Relaxed structures: AuCu

In AuCu, every Au atom was replaced by Al or Mo. Each began in the structure of AuCu, and the atoms and the lattice relaxed within its symmetry.

AlCu (P4/mmm), relaxed in r2SCAN+SOC (our DFT code):
{"group": "P4/mmm", "cell": {"a": 2.849, "c": 3.202}, "sites": [["Al", "1a", 0, 0, 0], ["Cu", "1d", 0.5, 0.5, 0.5]]}

MoCu (P4/mmm), held on the lattice of AuCu, relaxed in r2SCAN (our DFT code):
{"group": "P4/mmm", "cell": {"a": 2.852, "c": 3.573}, "sites": [["Cu", "1d", 0.5, 0.5, 0.5], ["Mo", "1a", 0, 0, 0]]}

MoCu (P4/mmm), held on the lattice of AuCu, relaxed in PBEsol (our DFT code):
{"group": "P4/mmm", "cell": {"a": 2.826, "c": 3.558}, "sites": [["Cu", "1d", 0.5, 0.5, 0.5], ["Mo", "1a", 0, 0, 0]]}

MoCu (P4/mmm), held on the lattice of AuCu, relaxed in PBE (Quantum ESPRESSO):
{"group": "P4/mmm", "cell": {"a": 2.874, "c": 3.618}, "sites": [["Cu", "1d", 0.5, 0.5, 0.5], ["Mo", "1a", 0, 0, 0]]}

MoCu (P4/mmm), held on the lattice of AuCu, relaxed in r2SCAN+SOC (our DFT code):
{"group": "P4/mmm", "cell": {"a": 2.839, "c": 3.583}, "sites": [["Cu", "1d", 0.5, 0.5, 0.5], ["Mo", "1a", 0, 0, 0]]}
